Relaxed structures: Zn7S4Se3

One point defect at a time was put into Zn7S4Se3: Se vacancy (site 1 of 3); Se vacancy (site 2 of 3); Se vacancy (site 3 of 3). The perfect cell has 28 atoms. Its lattice was held, and the atoms relaxed.

Zn7S4Se3 (Cm), relaxed in HSE06:
{"group": "Cm", "cell": {"a": 17.076, "b": 3.92, "c": 9.595, "beta": 111.93}, "sites": [["S", "2a", 0.0037, 0, 0.2474], ["S", "2a", 0.0726, 0.5, 0.966], ["S", "2a", 0.141, 0, 0.6782], ["S", "2a", 0.2102, 0.5, 0.3957], ["Se", "2a", 0.2852, 0, 0.1106], ["Se", "2a", 0.3575, 0.5, 0.8206], ["Se", "2a", 0.4302, 0, 0.532], ["Zn", "2a", 0.0048, 0, 0.0022], ["Zn", "2a", 0.0752, 0.5, 0.7214], ["Zn", "2a", 0.142, 0, 0.4318], ["Zn", "2a", 0.2103, 0.5, 0.1503], ["Zn", "2a", 0.2804, 0, 0.8522], ["Zn", "2a", 0.3522, 0.5, 0.5618], ["Zn", "2a", 0.4348, 0, 0.2796]]}

Zn7S4Se3 (Cm), relaxed in PBEsol:
{"group": "Cm", "cell": {"a": 16.863, "b": 3.872, "c": 9.476, "beta": 111.93}, "sites": [["S", "2a", 0.0039, 0, 0.247], ["S", "2a", 0.0727, 0.5, 0.9659], ["S", "2a", 0.1408, 0, 0.678], ["S", "2a", 0.21, 0.5, 0.3961], ["Se", "2a", 0.2852, 0, 0.111], ["Se", "2a", 0.3576, 0.5, 0.8207], ["Se", "2a", 0.4302, 0, 0.5318], ["Zn", "2a", 0.0051, 0, 0.0021], ["Zn", "2a", 0.0754, 0.5, 0.7217], ["Zn", "2a", 0.1419, 0, 0.432], ["Zn", "2a", 0.2101, 0.5, 0.1509], ["Zn", "2a", 0.2801, 0, 0.8521], ["Zn", "2a", 0.3519, 0.5, 0.5613], ["Zn", "2a", 0.4351, 0, 0.2792]]}

A neutral Se vacancy (site 1 of 3) in Zn7S4Se3 (Cm), 28-atom cell, relaxed in HSE06:
27
Lattice="0 -7.8405 0 8.5382 -1.9601 0.0053 -3.5895 3.9203 8.8978" pbc="T T T"
Zn 3.461 -6.372 0.968
Se 4.473 -3.972 0.95
Zn 2.878 -2.22 1.321
S -0.796 -3.88 2.195
S -0.839 0.024 2.181
Zn 6.379 -3.892 2.491
Zn 6.644 -7.794 2.722
S 2.265 -5.929 3.354
S 2.181 -1.952 3.503
Zn 0.914 0.053 3.823
Zn 0.959 -3.991 3.854
Se 5.418 -3.911 4.734
Se 5.357 0.047 4.756
Zn 3.872 -5.8 5.044
Zn 3.976 -1.979 5.051
S -0.012 0.02 6.003
S 0.021 -3.913 6.052
Zn -1.293 -1.971 6.381
Zn -1.274 1.993 6.38
Se 3.095 -1.96 7.341
Se 3.018 -5.673 7.376
Zn 1.779 0.089 7.56
Zn 1.388 -3.733 8.128
S -2.171 -1.965 8.57
S -2.267 1.992 8.55
Zn -3.561 -3.844 8.844
Zn -3.516 -0.035 8.859

A neutral Se vacancy (site 1 of 3) in Zn7S4Se3 (Cm), 28-atom cell, relaxed in PBEsol:
27
Lattice="0 -7.7445 0 8.4314 -1.9361 0.0057 -3.5441 3.8723 8.7878" pbc="T T T"
Se 4.401 -3.935 0.939
Zn 3.386 -6.304 1.008
Zn 2.902 -2.092 1.276
S -0.832 0.022 2.143
S -0.784 -3.833 2.168
Zn 6.3 -3.846 2.449
Zn 6.531 -7.7 2.664
S 2.244 -5.864 3.291
S 2.16 -1.918 3.445
Zn 0.957 -3.935 3.789
Zn 0.893 0.047 3.77
Se 5.354 -3.867 4.677
Se 5.28 0.043 4.703
Zn 3.818 -5.729 4.984
Zn 3.911 -1.963 4.997
S -0.008 0.018 5.926
S 0.046 -3.864 5.984
Zn -1.265 -1.95 6.301
Zn -1.252 1.973 6.289
Se 2.964 -5.597 7.289
Se 3.048 -1.967 7.274
Zn 1.76 0.074 7.47
Zn 1.342 -3.706 8.077
S -2.233 1.975 8.431
S -2.13 -1.948 8.469
Zn -3.516 -3.802 8.727
Zn -3.451 -0.031 8.76

A neutral Se vacancy (site 1 of 3) in Zn7S4Se3 (Cm), 28-atom cell, relaxed in r2SCAN:
27
Lattice="0 -7.7908 0 8.4817 -1.9477 0.0056 -3.5655 3.8954 8.841" pbc="T T T"
Se 4.441 -3.952 0.945
Zn 3.449 -6.346 0.962
Zn 2.856 -2.207 1.313
S -0.79 -3.855 2.179
S -0.837 0.026 2.162
Zn 6.34 -3.867 2.473
Zn 6.585 -7.742 2.689
S 2.254 -5.894 3.323
S 2.163 -1.937 3.481
Zn 0.954 -3.969 3.828
Zn 0.903 0.055 3.796
Se 5.383 -3.886 4.705
Se 5.317 0.048 4.723
Zn 3.841 -5.761 5.014
Zn 3.945 -1.967 5.02
S 0.031 -3.886 6.019
S -0.011 0.021 5.963
Zn -1.281 -1.959 6.34
Zn -1.263 1.983 6.332
Se 2.993 -5.631 7.333
Se 3.075 -1.951 7.3
Zn 1.768 0.089 7.511
Zn 1.371 -3.705 8.106
S -2.147 -1.955 8.519
S -2.249 1.983 8.49
Zn -3.536 -3.819 8.786
Zn -3.484 -0.035 8.804

A neutral Se vacancy (site 2 of 3) in Zn7S4Se3 (Cm), 28-atom cell, relaxed in HSE06:
27
Lattice="0 -7.8405 0 8.5382 -1.9601 0.0053 -3.5895 3.9203 8.8978" pbc="T T T"
Zn 8.491 -9.746 0.075
Zn -0.013 -3.959 0.09
Se 4.513 -7.84 0.922
Se 4.478 -3.916 0.965
Zn 3.054 -5.899 1.285
Zn 3.059 -1.936 1.333
S -0.913 -3.984 2.292
S 7.569 -1.862 2.275
Zn 6.432 -3.913 2.534
Zn 6.035 -7.805 2.925
S 2.223 -5.915 3.494
S 2.169 -1.922 3.511
Zn 0.911 -3.948 3.811
Zn 0.834 0.037 3.774
Se 5.357 -3.935 4.723
Zn 4.247 -6.327 4.779
Zn 4.159 -1.67 4.832
S -0.024 -3.904 6.036
S -0.056 0.006 6.027
Zn -1.401 -1.949 6.398
Zn -1.025 1.974 6.732
Se 3.246 -5.939 7.141
Se 3.242 -1.907 7.186
Zn 1.868 -3.922 7.491
Zn 1.764 0.002 7.577
S -2.274 -1.958 8.599
S -2.305 1.973 8.651

A neutral Se vacancy (site 2 of 3) in Zn7S4Se3 (Cm), 28-atom cell, relaxed in PBEsol:
27
Lattice="0 -7.7445 0 8.4314 -1.9361 0.0057 -3.5441 3.8723 8.7878" pbc="T T T"
Zn 8.379 -9.628 0.082
Zn -0.028 -3.916 0.094
Se 4.47 -7.744 0.906
Se 4.426 -3.871 0.958
Zn 3.013 -5.831 1.269
Zn 3.019 -1.911 1.315
S -0.908 -3.956 2.279
S 7.462 -1.839 2.255
Zn 6.357 -3.878 2.517
Zn 5.943 -7.727 2.913
S 2.202 -5.85 3.456
S 2.154 -1.893 3.475
Zn 0.821 0.03 3.728
Zn 0.912 -3.897 3.77
Zn 4.203 -6.272 4.711
Se 5.264 -3.883 4.669
Zn 4.161 -1.544 4.736
S -0.064 -0.002 5.948
S -0.029 -3.854 5.96
Zn -1.395 -1.93 6.316
Zn -1.015 1.947 6.659
Se 3.212 -5.873 7.04
Se 3.215 -1.874 7.069
Zn 1.854 -3.87 7.379
Zn 1.732 -0.003 7.481
S -2.25 -1.937 8.495
S -2.29 1.945 8.556

A neutral Se vacancy (site 2 of 3) in Zn7S4Se3 (Cm), 28-atom cell, relaxed in r2SCAN:
27
Lattice="0 -7.7908 0 8.4817 -1.9477 0.0056 -3.5655 3.8954 8.841" pbc="T T T"
Zn 8.431 -9.685 0.08
Zn -0.025 -3.939 0.093
Se 4.49 -7.791 0.914
Se 4.451 -3.893 0.959
Zn 3.032 -5.864 1.274
Zn 3.038 -1.924 1.324
S -0.911 -3.973 2.287
S 7.512 -1.852 2.264
Zn 6.395 -3.898 2.524
Zn 5.968 -7.771 2.937
S 2.212 -5.882 3.472
S 2.163 -1.906 3.492
Zn 0.826 0.032 3.748
Zn 0.912 -3.922 3.789
Zn 4.222 -6.296 4.743
Se 5.311 -3.906 4.692
Zn 4.172 -1.582 4.774
S -0.026 -3.881 5.998
S -0.061 0.002 5.986
Zn -1.399 -1.94 6.354
Zn -1.011 1.959 6.703
Se 3.227 -5.906 7.091
Se 3.23 -1.889 7.121
Zn 1.864 -3.893 7.434
Zn 1.749 -0.004 7.526
S -2.262 -1.948 8.544
S -2.297 1.957 8.602

A neutral Se vacancy (site 3 of 3) in Zn7S4Se3 (Cm), 28-atom cell, relaxed in HSE06:
27
Lattice="0 -7.8405 0 8.5382 -1.9601 0.0053 -3.5895 3.9203 8.8978" pbc="T T T"
Zn 0.378 0.006 0.349
Se 4.547 -7.895 0.829
Se 4.568 -3.867 0.84
Zn 3.186 -5.866 1.277
Zn 3.101 -1.976 1.333
S -0.865 -3.922 2.203
S -0.904 0.003 2.258
Zn 6.313 -7.791 2.54
Zn 6.328 -3.969 2.561
S 2.213 -5.882 3.481
S 2.182 -1.96 3.494
Zn 0.886 -3.942 3.785
Zn 0.887 0.02 3.833
Se 5.329 -4.026 4.834
Se 5.28 0.105 4.8
Zn 4.02 -1.971 5.03
Zn 3.601 -5.876 5.495
S 0.004 -3.951 5.993
S -0.027 0.032 6.014
Zn -1.355 1.98 6.339
Zn -1.278 -1.978 6.385
Se 3.079 -1.964 7.288
Zn 1.926 -4.285 7.367
Zn 1.922 0.359 7.368
S -2.217 -1.941 8.6
S -2.245 1.95 8.584
Zn 4.925 -1.957 8.899

A neutral Se vacancy (site 3 of 3) in Zn7S4Se3 (Cm), 28-atom cell, relaxed in PBEsol:
27
Lattice="0 -7.7445 0 8.4314 -1.9361 0.0057 -3.5441 3.8723 8.7878" pbc="T T T"
Zn 0.371 0.006 0.354
Se 4.499 -7.805 0.798
Se 4.516 -3.814 0.814
Zn 3.152 -5.797 1.255
Zn 3.054 -1.948 1.318
S -0.854 -3.874 2.175
S -0.905 0.005 2.242
Zn 6.228 -7.691 2.51
Zn 6.244 -3.923 2.532
S 2.198 -5.809 3.442
S 2.156 -1.936 3.455
Zn 0.876 -3.895 3.736
Zn 0.88 0.022 3.781
Se 5.198 0.118 4.748
Se 5.257 -3.99 4.787
Zn 3.97 -1.949 4.974
Zn 3.531 -5.802 5.462
S 0.014 -3.906 5.921
S -0.023 0.037 5.94
Zn -1.249 -1.954 6.313
Zn -1.339 1.958 6.26
Se 3.02 -1.942 7.202
Zn 1.932 -4.289 7.253
Zn 1.919 0.398 7.258
S -2.189 -1.912 8.494
S -2.219 1.923 8.473
Zn 4.859 -1.932 8.783

A neutral Se vacancy (site 3 of 3) in Zn7S4Se3 (Cm), 28-atom cell, relaxed in r2SCAN:
27
Lattice="0 -7.7908 0 8.4817 -1.9477 0.0056 -3.5655 3.8954 8.841" pbc="T T T"
Zn 0.379 0.007 0.356
Se 4.522 -7.849 0.812
Se 4.54 -3.839 0.826
Zn 3.17 -5.83 1.265
Zn 3.077 -1.962 1.324
S -0.86 -3.897 2.188
S -0.904 0.004 2.249
Zn 6.266 -7.738 2.525
Zn 6.281 -3.946 2.547
S 2.206 -5.844 3.461
S 2.168 -1.948 3.472
Zn 0.88 -3.918 3.759
Zn 0.883 0.021 3.806
Se 5.291 -4.006 4.811
Se 5.236 0.11 4.773
Zn 3.994 -1.96 5.001
Zn 3.556 -5.838 5.493
S 0.011 -3.928 5.956
S -0.024 0.035 5.976
Zn -1.261 -1.966 6.348
Zn -1.348 1.969 6.297
Se 3.05 -1.953 7.241
Zn 1.935 -4.297 7.304
Zn 1.926 0.388 7.307
S -2.203 -1.927 8.546
S -2.234 1.938 8.526
Zn 4.888 -1.944 8.838
